Crystal record: TaNbMo2Co8 (P3m1)

The starting structure is that of TaMoCo4 (P-3m1), with 1/2 of the Ta replaced by Nb in one ordered arrangement.

Method
PBEsol: plane-wave DFT, gave the structure
MACE-MPA-0: machine-learned potential, relaxed for itself
r2SCAN: meta-GGA DFT, relaxed for itself

Computing times, on virtual CPUs of a shared Intel Xeon (Granite Rapids) server
Method | k-points | One run
PBEsol | 8×8×4 | 69 s on 16 CPUs
r2SCAN | 8×8×4 | 85 s on 8 CPUs
MACE-MPA-0 | n/a | under 1 s on 1 CPU
One run is the wall time to compute the 12-atom cell from scratch, at fixed geometry with those k-points, plus any analysis of its bands, orbitals and charges, which differs between methods.

The spins were started parallel, and another order may lie lower.

Structure
data_TaNbMo2Co8
_symmetry_space_group_name_H-M 'P3m1'
_symmetry_Int_Tables_number 156
_cell_length_a 4.655
_cell_length_b 4.655
_cell_length_c 7.61
_cell_angle_alpha 90
_cell_angle_beta 90
_cell_angle_gamma 120
loop_
_atom_site_label
_atom_site_fract_x
_atom_site_fract_y
_atom_site_fract_z
Co1 0.6667 0.3333 0.5002
Co2 0.6667 0.3333 0.0003
Co3 0.33 0.165 0.7489
Co4 0.0029 0.5015 0.2514
Nb1 0.3333 0.6667 0.9223
Mo1 0.3333 0.6667 0.5553
Mo2 0 0 0.4442
Ta1 0 0 0.0768

Properties
Formation energy (eV/atom): PBEsol gives −0.130, MACE-MPA-0 gives −0.093
Spin moment per atom (μB): PBEsol gives 0.10, r2SCAN gives 1.21
Volume per atom (Å³): PBEsol gives 11.90, MACE-MPA-0 gives 12.51
Bulk modulus (GPa): MACE-MPA-0 gives 220

It has no band gap in PBEsol, and the states at the Fermi level are mainly Co d. With 10×10×6 k-points in place of 8×8×4, PBEsol gives a spin moment per atom of 0.07 μB.

Stability
At 0 K, MACE-MPA-0 finds no imaginary vibration in a supercell of 48 atoms.